Relaxed structures: YRu

The crystal structure of YRu was changed from CsCl type to CuPt type or P63/mmc. The composition was held, and the atoms and the lattice relaxed within each structure's symmetry.

YRu (Pm-3m), relaxed in PBEsol (our DFT code):
{"group": "Pm-3m", "cell": {"a": 3.356}, "sites": [["Ru", "1b", 0.5, 0.5, 0.5], ["Y", "1a", 0, 0, 0]]}

YRu (Pm-3m), relaxed in WC (Quantum ESPRESSO):
{"group": "Pm-3m", "cell": {"a": 3.364}, "sites": [["Ru", "1b", 0.5, 0.5, 0.5], ["Y", "1a", 0, 0, 0]]}

YRu (Pm-3m), relaxed in r2SCAN-L (VASP):
{"group": "Pm-3m", "cell": {"a": 3.404}, "sites": [["Ru", "1b", 0.5, 0.5, 0.5], ["Y", "1a", 0, 0, 0]]}

YRu (Pm-3m), relaxed in r2SCAN+D3(BJ)-ATM (our DFT code):
{"group": "Pm-3m", "cell": {"a": 3.38}, "sites": [["Ru", "1b", 0.5, 0.5, 0.5], ["Y", "1a", 0, 0, 0]]}

YRu (Pm-3m), relaxed in HSE06 (our DFT code):
{"group": "Pm-3m", "cell": {"a": 3.384}, "sites": [["Ru", "1b", 0.5, 0.5, 0.5], ["Y", "1a", 0, 0, 0]]}

YRu (R-3m), unstable to distortion according to a learned potential, relaxed in PBEsol (our DFT code):
{"group": "R-3m", "cell": {"a": 3.309, "c": 12.368}, "sites": [["Ru", "3b", 0, 0, 0.5], ["Y", "3a", 0, 0, 0]]}

YRu (R-3m), unstable to distortion according to a learned potential, relaxed in r2SCAN+D3(BJ)-ATM (our DFT code):
{"group": "R-3m", "cell": {"a": 3.369, "c": 12.274}, "sites": [["Ru", "3b", 0, 0, 0.5], ["Y", "3a", 0, 0, 0]]}

YRu (R-3m), unstable to distortion according to a learned potential, relaxed in HSE06 (our DFT code):
{"group": "R-3m", "cell": {"a": 3.387, "c": 12.175}, "sites": [["Ru", "3b", 0, 0, 0.5], ["Y", "3a", 0, 0, 0]]}

YRu (P63/mmc), relaxed in PBEsol (our DFT code):
{"group": "P6_3/mmc", "cell": {"a": 4.649, "c": 4.773}, "sites": [["Ru", "2a", 0, 0, 0], ["Y", "2c", "1/3", "2/3", 0.25]]}

YRu (P63/mmc), relaxed in WC (Quantum ESPRESSO):
{"group": "P6_3/mmc", "cell": {"a": 4.651, "c": 4.795}, "sites": [["Ru", "2a", 0, 0, 0], ["Y", "2c", "1/3", "2/3", 0.25]]}

YRu (P63/mmc), relaxed in r2SCAN-L (VASP):
{"group": "P6_3/mmc", "cell": {"a": 4.697, "c": 4.844}, "sites": [["Ru", "2a", 0, 0, 0], ["Y", "2c", "1/3", "2/3", 0.25]]}

YRu (P63/mmc), relaxed in r2SCAN+D3(BJ)-ATM (our DFT code):
{"group": "P6_3/mmc", "cell": {"a": 4.695, "c": 4.773}, "sites": [["Ru", "2a", 0, 0, 0], ["Y", "2c", "1/3", "2/3", 0.25]]}

YRu (P63/mmc), relaxed in HSE06 (our DFT code):
{"group": "P6_3/mmc", "cell": {"a": 4.718, "c": 4.74}, "sites": [["Ru", "2a", 0, 0, 0], ["Y", "2c", "1/3", "2/3", 0.25]]}
